Computed properties of TiCo2Ni (P4/mmm)

TiCo2Ni was modelled from FeCo2Ni (P4/mmm; itself made from FePt2Ni by substitution) by replacing Fe by Ti.

How was it computed?
VASP relaxed the cell in PBEsol, with PBE PAW potentials (Ti_sv, Co, Ni), a 500 eV cutoff, Gaussian smearing of 0.1 eV. That geometry also served for all-electron LDA (FLEUR). A copy was also relaxed with the machine-learned potential MACE-MPA-0.

Computing times, on virtual CPUs of a shared Intel Xeon server
Method | k-points | One run
PBEsol (VASP) | 12×12×12 | not given
LDA (FLEUR) | 12×12×12 | 12 min on 2 CPUs
LAK (VASP) | 12×12×12 | not given
MACE-MPA-0 | n/a | under 1 s on 1 CPU
One run is the wall time to compute the 4-atom cell from scratch, at fixed geometry with those k-points, plus any analysis of its bands, orbitals and charges, which differs between methods.

The Fermi velocity is from interpolated bands, which at times puts it 10 to 20% too low. The density of states is a broadened average over interpolated bands, and can be 20% or more from the value at the Fermi level itself. Bulk TiCo2Ni was computed with parallel spins. At its relaxed geometry under PBEsol, the lower of two antiparallel starts ends about 25 meV per magnetic atom higher, and no other order was tried.

Where are the atoms?
The crystal is tetragonal (P4/mmm). Its primitive cell in extended XYZ format, in Å:
4
Lattice="3.55 0 0 0 3.55 0 0 0 3.5372" pbc="T T T"
Ti 0 0 0
Co 1.775 0 1.769
Co 0 1.775 1.769
Ni 1.775 1.775 0

What is known of its stability?
At 0 K, MACE-MPA-0 finds no imaginary vibration in a supercell of 32 atoms.

What does the calculation predict?
Property | PBEsol | MACE-MPA-0 | LDA
Formation energy (eV/atom) | −0.360 | −0.360 | n/a
Spin moment per atom (μB) | 0.39 | n/a | 0.26
Volume per atom (Å³) | 11.14 | 11.76 | n/a
Bulk modulus (GPa) | n/a | 215 | n/a
Density of states at E_F (states/eV per atom) | 0.95 | n/a | 1.19
Mean Fermi velocity (10⁵ m/s) | 2.4 | n/a | 2.2

It has no band gap in PBEsol, and the states at the Fermi level are mainly Co d.